Relaxed structures: Co5Ge3

Biaxial strain was applied to Co5Ge3 in the (010) plane. Positive strain is tensile. The atoms and the rest of the lattice relaxed, so that the only stress is the imposed one.

Co5Ge3 (Cmmm), -1.2% biaxial strain in the (010) plane, spin-polarized, relaxed in PBEsol (GPAW):
{"group": "Cmmm", "cell": {"a": 6.409, "b": 7.606, "c": 3.651}, "sites": [["Co", "2a", 0, 0, 0], ["Co", "4e", 0.25, 0.25, 0], ["Co", "4h", 0.2145, 0.5, 0.5], ["Ge", "2b", 0, 0.5, 0], ["Ge", "4j", 0, 0.2076, 0.5]]}

Co5Ge3 (Cmmm), +1.2% biaxial strain in the (010) plane, spin-polarized, relaxed in PBEsol (GPAW):
{"group": "Cmmm", "cell": {"a": 6.564, "b": 7.431, "c": 3.74}, "sites": [["Co", "2a", 0, 0, 0], ["Co", "4e", 0.25, 0.25, 0], ["Co", "4h", 0.2122, 0.5, 0.5], ["Ge", "2b", 0, 0.5, 0], ["Ge", "4j", 0, 0.2078, 0.5]]}

Co5Ge3 (Cmmm), +2.4% biaxial strain in the (010) plane, spin-polarized, relaxed in PBEsol (GPAW):
{"group": "Cmmm", "cell": {"a": 6.642, "b": 7.342, "c": 3.784}, "sites": [["Co", "2a", 0, 0, 0], ["Co", "4e", 0.25, 0.25, 0], ["Co", "4h", 0.211, 0.5, 0.5], ["Ge", "2b", 0, 0.5, 0], ["Ge", "4j", 0, 0.2079, 0.5]]}

Co5Ge3 (Cmmm), +2.4% biaxial strain in the (010) plane, other dimensions held, spin-polarized, relaxed in PBEsol (GPAW):
{"group": "Cmmm", "cell": {"a": 6.642, "b": 7.518, "c": 3.784}, "sites": [["Co", "2a", 0, 0, 0], ["Co", "4e", 0.25, 0.25, 0], ["Co", "4h", 0.2111, 0.5, 0.5], ["Ge", "2b", 0, 0.5, 0], ["Ge", "4j", 0, 0.2063, 0.5]]}
